Relaxed structures: AuBr

The amount of Cd in AuBr was varied, by putting it in place of one Au atom in cells of 32 and 8 atoms. In each cell the atoms and the lattice relaxed.

AuBr (I41/amd), relaxed in rev-vdW-DF2 (Quantum ESPRESSO):
{"group": "I4_1/amd", "origin": 2, "cell": {"a": 7.073, "c": 9.12}, "sites": [["Au", "8d", 0, 0, 0.5], ["Br", "8e", 0, 0.25, 0.0652]]}

Cd substituting for Au in AuBr (I41/amd), 6.25% Cd, spin-polarized, relaxed in PBE+D3(BJ) (VASP):
{"group": "C2/m", "cell": {"a": 15.275, "b": 13.335, "c": 10.332, "beta": 121.34}, "sites": [["Au", "2b", 0, 0.5, 0], ["Au", "4f", 0.25, 0.25, 0.5], ["Au", "4h", 0, 0.2467, 0.5], ["Au", "4i", 0.2231, 0.5, 0.9703], ["Au", "8j", 0.0002, 0.1176, 0.7559], ["Au", "8j", 0.0138, 0.3735, 0.7649], ["Br", "4i", 0.0878, 0.5, 0.429], ["Br", "4i", 0.1077, 0, 0.4511], ["Br", "4i", 0.1878, 0.5, 0.1744], ["Br", "4i", 0.2171, 0, 0.204], ["Br", "8j", 0.1064, 0.2403, 0.952], ["Br", "8j", 0.1872, 0.2431, 0.6713], ["Cd", "2a", 0, 0, 0]]}

Cd substituting for Au in AuBr (I41/amd), 25% Cd, relaxed in PBE+D3(BJ) (VASP):
8
Lattice="5.3491 -5.0723 3.192 3.7634 3.1092 -3.192 -5.3491 5.0723 3.192" pbc="T T T"
Br 2.992 -0.611 0
Br 3.05 3.229 0
Br -0.307 4.363 0
Au 1.139 -0.245 1.596
Au 3.814 -2.782 3.192
Cd 3.021 1.309 3.192
Br 0.999 3.328 3.192
Au 1.139 -0.245 4.788

Cd substituting for Au in AuBr (I41/amd), 25% Cd, relaxed in rev-vdW-DF2 (Quantum ESPRESSO):
8
Lattice="5.3743 -5.176 3.2208 3.732 3.1208 -3.2208 -5.3743 5.176 3.2208" pbc="T T T"
Br 2.989 -0.636 0
Br 3.02 3.243 0
Br -0.349 4.434 0
Au 1.138 -0.257 1.61
Au 3.825 -2.845 3.221
Cd 3.004 1.304 3.221
Br 0.984 3.349 3.221
Au 1.138 -0.257 4.831
